Relaxed structures: SnGe

Films of SnGe with (001) faces were cut to different thicknesses. Hydrogen caps every broken bond. The in-plane lattice was held at the bulk's, and all atoms relaxed.

SnGe (Pmma), relaxed in PBE+D3(BJ) (VASP):
{"group": "Pmma", "cell": {"a": 4.335, "b": 4.358, "c": 6.195}, "sites": [["Ge", "2f", 0.25, 0.5, 0.8906], ["Sn", "2e", 0.25, 0, 0.6425]]}

SnGe (Pmma), relaxed in RPBE (SIESTA):
{"group": "Pmma", "cell": {"a": 4.46, "b": 4.475, "c": 6.356}, "sites": [["Ge", "2f", 0.25, 0.5, 0.8896], ["Sn", "2e", 0.25, 0, 0.6411]]}

The (001) surface of SnGe (Pmma), 6.3 Å film, hydrogen-capped, relaxed in RPBE (SIESTA):
8
Lattice="4.4599 0 0 0 4.475 0 0 0 19.6846" pbc="T T F"
H 0.262 0 6.538
H 1.968 0 6.538
Sn 3.345 0 7.608
Ge 3.345 2.237 9.145
Ge 1.115 2.237 10.539
Sn 1.115 0 12.077
H 2.492 0 13.147
H 4.198 0 13.147

The (001) surface of SnGe (Pmma), 12.5 Å film, hydrogen-capped, relaxed in RPBE (SIESTA):
12
Lattice="4.4599 0 0 0 4.475 0 0 0 25.9411" pbc="T T F"
H 0.266 0 6.485
H 1.964 0 6.485
Sn 3.345 0 7.555
Ge 3.345 2.237 9.107
Ge 1.115 2.237 10.505
Sn 1.115 0 12.077
Sn 3.345 0 13.864
Ge 3.345 2.237 15.436
Ge 1.115 2.237 16.835
Sn 1.115 0 18.386
H 2.496 0 19.456
H 4.194 0 19.456

The (001) surface of SnGe (Pmma), 18.8 Å film, hydrogen-capped, relaxed in PBE+D3(BJ) (VASP):
16
Lattice="4.3356 0 0 0 4.3576 0 0 0 32.1976" pbc="T T F"
H 0.293 0 6.649
H 1.875 0 6.649
Sn 3.252 0 7.702
Ge 3.252 2.179 9.231
Ge 1.084 2.179 10.59
Sn 1.084 0 12.12
Sn 3.252 0 13.887
Ge 3.252 2.179 15.42
Ge 1.084 2.179 16.777
Sn 1.084 0 18.311
Sn 3.252 0 20.078
Ge 3.252 2.179 21.608
Ge 1.084 2.179 22.967
Sn 1.084 0 24.496
H 2.461 0 25.549
H 4.042 0 25.549

The (001) surface of SnGe (Pmma), 18.8 Å film, hydrogen-capped, relaxed in RPBE (SIESTA):
16
Lattice="4.4599 0 0 0 4.475 0 0 0 32.1976" pbc="T T F"
H 0.267 0 6.435
H 1.963 0 6.435
Sn 3.345 0 7.504
Ge 3.345 2.237 9.057
Ge 1.115 2.237 10.454
Sn 1.115 0 12.027
Sn 3.345 0 13.82
Ge 3.345 2.237 15.397
Ge 1.115 2.237 16.801
Sn 1.115 0 18.378
Sn 3.345 0 20.171
Ge 3.345 2.237 21.743
Ge 1.115 2.237 23.141
Sn 1.115 0 24.693
H 2.497 0 25.762
H 4.193 0 25.762
